Relaxed structures: Bi2O2Te

In Bi2O2Te, one Bi atom in 10 was replaced by Mg or Hf. All runs used one cell of 25 atoms, in which the atoms and the lattice relaxed.

Bi2O2Te (I4/mmm), relaxed in r2SCAN+SOC:
{"group": "I4/mmm", "cell": {"a": 3.995, "c": 12.811}, "sites": [["Bi", "4e", 0, 0, 0.3461], ["O", "4d", 0, 0.5, 0.25], ["Te", "2a", 0, 0, 0]]}

Mg substituting for Bi in Bi2O2Te (I4/mmm), 1 in 10, relaxed in r2SCAN:
{"group": "I4", "cell": {"a": 8.829, "c": 13.01}, "sites": [["Bi", "2a", 0, 0, 0.5448], ["Bi", "8c", 0.0996, 0.6997, 0.042], ["Bi", "8c", 0.1085, 0.6987, 0.3542], ["Mg", "2a", 0, 0, 0.8985], ["O", "4b", 0, 0.5, 0.4476], ["O", "8c", 0.0983, 0.1974, 0.9485], ["O", "8c", 0.1002, 0.2007, 0.4476], ["Te", "2a", 0, 0, 0.1966], ["Te", "8c", 0.099, 0.704, 0.6988]]}

Mg substituting for Bi in Bi2O2Te (I4/mmm), 1 in 10, relaxed in PBEsol:
{"group": "I4", "cell": {"a": 8.78, "c": 12.837}, "sites": [["Bi", "2a", 0, 0, 0.5466], ["Bi", "8c", 0.099, 0.7004, 0.0437], ["Bi", "8c", 0.1067, 0.6987, 0.3525], ["Mg", "2a", 0, 0, 0.8945], ["O", "4b", 0, 0.5, 0.4476], ["O", "8c", 0.0985, 0.197, 0.9483], ["O", "8c", 0.0998, 0.2008, 0.4478], ["Te", "2a", 0, 0, 0.1973], ["Te", "8c", 0.099, 0.7042, 0.6994]]}

Hf substituting for Bi in Bi2O2Te (I4/mmm), 1 in 10, relaxed in r2SCAN:
{"group": "I4", "cell": {"a": 8.891, "c": 12.701}, "sites": [["Bi", "2a", 0, 0, 0.5512], ["Bi", "8c", 0.0969, 0.7027, 0.3481], ["Bi", "8c", 0.1033, 0.697, 0.0432], ["Hf", "2a", 0, 0, 0.8725], ["O", "4b", 0, 0.5, 0.4525], ["O", "8c", 0.0928, 0.1874, 0.9447], ["O", "8c", 0.1062, 0.2007, 0.4495], ["Te", "2a", 0, 0, 0.2099], ["Te", "8c", 0.0969, 0.7103, 0.7048]]}

Hf substituting for Bi in Bi2O2Te (I4/mmm), 1 in 10, relaxed in PBEsol:
{"group": "I4", "cell": {"a": 8.838, "c": 12.514}, "sites": [["Bi", "2a", 0, 0, 0.5518], ["Bi", "8c", 0.0966, 0.7012, 0.3478], ["Bi", "8c", 0.1031, 0.6983, 0.0467], ["Hf", "2a", 0, 0, 0.8703], ["O", "4b", 0, 0.5, 0.4525], ["O", "8c", 0.0929, 0.188, 0.944], ["O", "8c", 0.1058, 0.2002, 0.4493], ["Te", "2a", 0, 0, 0.2059], ["Te", "8c", 0.0971, 0.7103, 0.704]]}

Hf substituting for Bi in Bi2O2Te (I4/mmm), 1 in 10, relaxed in r2SCAN+SOC:
{"group": "I4", "cell": {"a": 8.911, "c": 12.786}, "sites": [["Bi", "2a", 0, 0, 0.5494], ["Bi", "8c", 0.0962, 0.7035, 0.3446], ["Bi", "8c", 0.1036, 0.6962, 0.0401], ["Hf", "2a", 0, 0, 0.8737], ["O", "4b", 0, 0.5, 0.4535], ["O", "8c", 0.0921, 0.1862, 0.9458], ["O", "8c", 0.1066, 0.2006, 0.45], ["Te", "2a", 0, 0, 0.2137], ["Te", "8c", 0.0972, 0.7119, 0.7086]]}

Hf substituting for Bi in Bi2O2Te (I4/mmm), 1 in 10, relaxed in HSE06:
{"group": "I4", "cell": {"a": 8.836, "c": 12.697}, "sites": [["Bi", "2a", 0, 0, 0.5515], ["Bi", "8c", 0.0973, 0.703, 0.3481], ["Bi", "8c", 0.1035, 0.6966, 0.0432], ["Hf", "2a", 0, 0, 0.8725], ["O", "4b", 0, 0.5, 0.4526], ["O", "8c", 0.0934, 0.1883, 0.9448], ["O", "8c", 0.1063, 0.2007, 0.4495], ["Te", "2a", 0, 0, 0.2093], ["Te", "8c", 0.097, 0.7104, 0.7047]]}
